Computed properties of RhSn2 (Pnma)

This crystal was derived from RhIn2 (Fddd) by replacing In by Sn, then relaxing it anew from a structure of space group Pnma.

VASP relaxed the cell in r2SCAN, with PBE PAW potentials (Rh_pv, Sn_d), a 450 eV cutoff, Gaussian smearing of 0.1 eV. A copy was also relaxed with PBEsol (VASP) and the machine-learned potential MACE-MPA-0.

Computing times, on virtual CPUs of a shared AMD EPYC server
Method | k-points | One run
r2SCAN (VASP) | 5×8×3 | not given
r2SCAN (GPAW) | 5×8×3 | 6 min on 8 CPUs
PBEsol (VASP) | 5×8×3 | not given
MACE-MPA-0 | n/a | under 1 s on 1 CPU
One run is the wall time to compute the 12-atom cell from scratch, at fixed geometry with those k-points, plus any analysis of its bands, orbitals and charges, which differs between methods.

The cell's proportions changed by 46% as it relaxed. The density of states is a broadened average over interpolated bands, and can be 20% or more from the value at the Fermi level itself.

The crystal is orthorhombic, Pnma (No. 62), with a = 8.146 Å, b = 3.281 Å, c = 9.070 Å. Its sites are Rh 4c (0.177, 1/4, 0.816); Sn 4c (0.155, 3/4, 0.054), 4c (0.028, 1/4, 0.347).

Method | Formation energy (eV/atom) | Volume per atom (Å³) | Bulk modulus (GPa) | Density of states within 0.4 eV of E_F (states/eV per atom)
r2SCAN | −0.228 | 20.20 | n/a | 0.45
PBEsol | −0.337 | 19.75 | n/a | 0.48
MACE-MPA-0 | −0.307 | 20.50 | 94 | n/a

It has no band gap in r2SCAN, and the states at the Fermi level are mainly Rh d and Sn p.

At 0 K, MACE-MPA-0 finds no imaginary vibration in a supercell of 48 atoms. In r2SCAN another structure, of space group Fm-3m, lies 176 meV/atom lower.